Relaxed structures: Sr3CaS4

In Sr3CaS4, one S atom in 16 (next to 1 Ca and 5 Sr) was replaced by As or Te. All runs used one cell of 32 atoms, in which the atoms and the lattice relaxed.

Sr3CaS4 (Cmmm), relaxed in r2SCAN+D4:
{"group": "Cmmm", "cell": {"a": 8.406, "b": 11.884, "c": 4.202}, "sites": [["Ca", "2b", 0, 0.5, 0], ["S", "4h", 0.2414, 0.5, 0.5], ["S", "4i", 0, 0.2545, 0], ["Sr", "2a", 0, 0, 0], ["Sr", "4f", 0.25, 0.25, 0.5]]}

As substituting for S (next to 1 Ca and 5 Sr) in Sr3CaS4 (Cmmm), 1 in 16, spin-polarized, relaxed in HSE06:
{"group": "Imm2", "cell": {"a": 8.502, "b": 16.816, "c": 11.958}, "sites": [["As", "2b", 0, 0.5, 0.7434], ["Ca", "2a", 0, 0, 0.5002], ["Ca", "2b", 0, 0.5, 0.4937], ["Ca", "4d", 0, 0.2514, 0.5015], ["S", "2a", 0, 0, 0.2546], ["S", "2a", 0, 0, 0.7462], ["S", "2b", 0, 0.5, 0.2543], ["S", "4d", 0, 0.2521, 0.2541], ["S", "4d", 0, 0.2527, 0.7458], ["S", "8e", 0.2398, 0.1255, 0.501], ["S", "8e", 0.244, 0.374, 0.4991], ["Sr", "2a", 0, 0, 0.0004], ["Sr", "2b", 0, 0.5, 0.0049], ["Sr", "4d", 0, 0.2514, 0.9986], ["Sr", "8e", 0.2409, 0.1268, 0.2504], ["Sr", "8e", 0.248, 0.1251, 0.7501]]}

As substituting for S (next to 1 Ca and 5 Sr) in Sr3CaS4 (Cmmm), 1 in 16, spin-polarized, relaxed in PBEsol:
{"group": "Imm2", "cell": {"a": 8.365, "b": 16.695, "c": 11.829}, "sites": [["As", "2b", 0, 0.5, 0.2566], ["Ca", "2a", 0, 0, 0.5003], ["Ca", "2b", 0, 0.5, 0.5054], ["Ca", "4d", 0, 0.251, 0.4987], ["S", "2a", 0, 0, 0.2541], ["S", "2a", 0, 0, 0.7453], ["S", "2b", 0, 0.5, 0.7454], ["S", "4d", 0, 0.2509, 0.2545], ["S", "4d", 0, 0.252, 0.7456], ["S", "8e", 0.2396, 0.1255, 0.4991], ["S", "8e", 0.2434, 0.3741, 0.5007], ["Sr", "2a", 0, 0, 0.9991], ["Sr", "2b", 0, 0.5, 0.9959], ["Sr", "4d", 0, 0.2512, 0.0012], ["Sr", "8e", 0.2437, 0.1278, 0.7497], ["Sr", "8e", 0.2484, 0.1246, 0.2499]]}

As substituting for S (next to 1 Ca and 5 Sr) in Sr3CaS4 (Cmmm), 1 in 16, spin-polarized, relaxed in r2SCAN:
{"group": "Imm2", "cell": {"a": 8.508, "b": 16.827, "c": 11.968}, "sites": [["As", "2b", 0, 0.5, 0.7432], ["Ca", "2a", 0, 0, 0.5002], ["Ca", "2b", 0, 0.5, 0.494], ["Ca", "4d", 0, 0.2513, 0.5014], ["S", "2a", 0, 0, 0.2547], ["S", "2a", 0, 0, 0.7459], ["S", "2b", 0, 0.5, 0.2545], ["S", "4d", 0, 0.2519, 0.2543], ["S", "4d", 0, 0.2526, 0.7456], ["S", "8e", 0.2395, 0.1255, 0.501], ["S", "8e", 0.2435, 0.3741, 0.4991], ["Sr", "2a", 0, 0, 0.0005], ["Sr", "2b", 0, 0.5, 0.0047], ["Sr", "4d", 0, 0.2514, 0.9988], ["Sr", "8e", 0.2415, 0.1267, 0.2504], ["Sr", "8e", 0.2482, 0.1251, 0.7501]]}

As substituting for S (next to 1 Ca and 5 Sr) in Sr3CaS4 (Cmmm), 1 in 16, spin-polarized, relaxed in r2SCAN+D4:
{"group": "Imm2", "cell": {"a": 8.483, "b": 16.776, "c": 11.934}, "sites": [["As", "2b", 0, 0.5, 0.7432], ["Ca", "2a", 0, 0, 0.5001], ["Ca", "2b", 0, 0.5, 0.494], ["Ca", "4d", 0, 0.2513, 0.5013], ["S", "2a", 0, 0, 0.2548], ["S", "2a", 0, 0, 0.746], ["S", "2b", 0, 0.5, 0.2545], ["S", "4d", 0, 0.252, 0.2543], ["S", "4d", 0, 0.2526, 0.7456], ["S", "8e", 0.2395, 0.1255, 0.501], ["S", "8e", 0.2435, 0.3741, 0.4991], ["Sr", "2a", 0, 0, 0.0005], ["Sr", "2b", 0, 0.5, 0.0047], ["Sr", "4d", 0, 0.2514, 0.9988], ["Sr", "8e", 0.2416, 0.1267, 0.2504], ["Sr", "8e", 0.2481, 0.1251, 0.7501]]}

Te substituting for S (next to 1 Ca and 5 Sr) in Sr3CaS4 (Cmmm), 1 in 16, relaxed in HSE06:
{"group": "Imm2", "cell": {"a": 8.493, "b": 16.976, "c": 11.987}, "sites": [["Ca", "2a", 0, 0, 0.4987], ["Ca", "2b", 0, 0.5, 0.4889], ["Ca", "4d", 0, 0.2517, 0.5025], ["S", "2a", 0, 0, 0.2546], ["S", "2a", 0, 0, 0.746], ["S", "2b", 0, 0.5, 0.2546], ["S", "4d", 0, 0.2495, 0.7456], ["S", "4d", 0, 0.2549, 0.254], ["S", "8e", 0.2397, 0.1256, 0.5009], ["S", "8e", 0.2445, 0.374, 0.499], ["Sr", "2a", 0, 0, 0.0018], ["Sr", "2b", 0, 0.5, 0.0093], ["Sr", "4d", 0, 0.2517, 0.9977], ["Sr", "8e", 0.2387, 0.131, 0.2505], ["Sr", "8e", 0.2466, 0.1244, 0.7501], ["Te", "2b", 0, 0.5, 0.7445]]}

Te substituting for S (next to 1 Ca and 5 Sr) in Sr3CaS4 (Cmmm), 1 in 16, relaxed in PBEsol:
{"group": "Imm2", "cell": {"a": 8.399, "b": 16.786, "c": 11.853}, "sites": [["Ca", "2a", 0, 0, 0.4987], ["Ca", "2b", 0, 0.5, 0.489], ["Ca", "4d", 0, 0.2517, 0.5023], ["S", "2a", 0, 0, 0.2547], ["S", "2a", 0, 0, 0.7458], ["S", "2b", 0, 0.5, 0.2546], ["S", "4d", 0, 0.2496, 0.7454], ["S", "4d", 0, 0.2553, 0.2543], ["S", "8e", 0.2394, 0.1256, 0.5008], ["S", "8e", 0.244, 0.3741, 0.4992], ["Sr", "2a", 0, 0, 0.0018], ["Sr", "2b", 0, 0.5, 0.0092], ["Sr", "4d", 0, 0.2517, 0.9979], ["Sr", "8e", 0.2386, 0.1311, 0.2505], ["Sr", "8e", 0.2466, 0.1242, 0.7501], ["Te", "2b", 0, 0.5, 0.7442]]}

Te substituting for S (next to 1 Ca and 5 Sr) in Sr3CaS4 (Cmmm), 1 in 16, relaxed in r2SCAN:
{"group": "Imm2", "cell": {"a": 8.502, "b": 16.993, "c": 11.999}, "sites": [["Ca", "2a", 0, 0, 0.4987], ["Ca", "2b", 0, 0.5, 0.4891], ["Ca", "4d", 0, 0.2516, 0.5024], ["S", "2a", 0, 0, 0.2547], ["S", "2a", 0, 0, 0.7459], ["S", "2b", 0, 0.5, 0.2548], ["S", "4d", 0, 0.2495, 0.7454], ["S", "4d", 0, 0.255, 0.2542], ["S", "8e", 0.2394, 0.1256, 0.5009], ["S", "8e", 0.2441, 0.374, 0.499], ["Sr", "2a", 0, 0, 0.0017], ["Sr", "2b", 0, 0.5, 0.0093], ["Sr", "4d", 0, 0.2517, 0.9978], ["Sr", "8e", 0.2388, 0.131, 0.2505], ["Sr", "8e", 0.2467, 0.1243, 0.7501], ["Te", "2b", 0, 0.5, 0.7444]]}

Te substituting for S (next to 1 Ca and 5 Sr) in Sr3CaS4 (Cmmm), 1 in 16, relaxed in r2SCAN+D4:
{"group": "Imm2", "cell": {"a": 8.476, "b": 16.94, "c": 11.962}, "sites": [["Ca", "2a", 0, 0, 0.5013], ["Ca", "2b", 0, 0.5, 0.5109], ["Ca", "4d", 0, 0.2516, 0.4977], ["S", "2a", 0, 0, 0.2542], ["S", "2a", 0, 0, 0.7452], ["S", "2b", 0, 0.5, 0.7452], ["S", "4d", 0, 0.2495, 0.2546], ["S", "4d", 0, 0.2551, 0.7458], ["S", "8e", 0.2393, 0.1256, 0.4991], ["S", "8e", 0.2441, 0.374, 0.5009], ["Sr", "2a", 0, 0, 0.9983], ["Sr", "2b", 0, 0.5, 0.9907], ["Sr", "4d", 0, 0.2517, 0.0022], ["Sr", "8e", 0.2387, 0.1311, 0.7495], ["Sr", "8e", 0.2466, 0.1243, 0.2499], ["Te", "2b", 0, 0.5, 0.2556]]}
